Relaxed structures: TaNb3V2C6

One point defect at a time was put into TaNb3V2C6: V-on-Nb antisite (site 1 of 2); C interstitial. The perfect cell has 36 atoms. Its lattice was held, and the atoms relaxed.

A neutral V-on-Nb antisite (site 1 of 2) in TaNb3V2C6 (C2/m), 36-atom cell, relaxed in PBEsol:
{"group": "C2/m", "cell": {"a": 10.178, "b": 9.251, "c": 8.701, "beta": 115.12}, "sites": [["C", "4i", 0.0094, 0, 0.7606], ["C", "4i", 0.1665, 0.5, 0.5889], ["C", "4i", 0.1718, 0.5, 0.0794], ["C", "8j", 0.0092, 0.3331, 0.7551], ["C", "8j", 0.1675, 0.1668, 0.5884], ["C", "8j", 0.169, 0.1628, 0.0775], ["Nb", "4g", 0, 0.3295, 0], ["Nb", "4i", 0.1656, 0.5, 0.3277], ["Nb", "8j", 0.1645, 0.1648, 0.3244], ["Ta", "2c", 0, 0, 0.5], ["Ta", "4h", 0, 0.3323, 0.5], ["V", "2a", 0, 0, 0], ["V", "4i", 0.1743, 0.5, 0.8427], ["V", "8j", 0.1648, 0.1626, 0.8403]]}

A neutral C interstitial in TaNb3V2C6 (C2/m), 36-atom cell, relaxed in PBEsol:
37
Lattice="5.0892 4.6254 -0.0034 -5.0892 4.6254 0.0034 -3.6889 0 7.88" pbc="T T T"
Nb -0.035 3.093 0.048
Nb -5.014 4.687 0.031
Nb -0.006 6.208 0.041
C 1.408 4.759 0.623
C -3.656 3.094 0.677
C -3.522 6.263 0.805
V 2.85 3.567 1.049
V -2.333 1.657 1.323
V -2.293 4.436 1.287
C -0.985 0.08 1.954
C -1.008 3.086 2
C -1.19 6.239 1.96
C -2.647 6.576 1.977
Nb -4.617 3.079 2.643
Nb 0.437 4.63 2.635
Nb 0.348 1.503 2.726
C -3.134 7.662 3.029
C 1.838 6.169 3.286
C -3.276 4.585 3.358
Ta -1.873 3.083 3.995
Ta 3.204 4.622 3.973
Ta -1.861 6.121 4.097
C -0.51 1.547 4.718
C -5.589 3.086 4.694
C -0.48 4.622 4.677
Nb -4.186 1.553 5.324
Nb 0.92 3.118 5.328
Nb -4.214 4.607 5.382
C -2.711 3.096 6.002
C -7.78 4.655 5.978
C -2.739 6.195 6.006
V -1.415 1.55 6.569
V -1.368 4.75 6.596
V -6.479 3.081 6.675
C -0.032 3.185 7.201
C -5.138 1.578 7.289
C -5.177 4.651 7.317
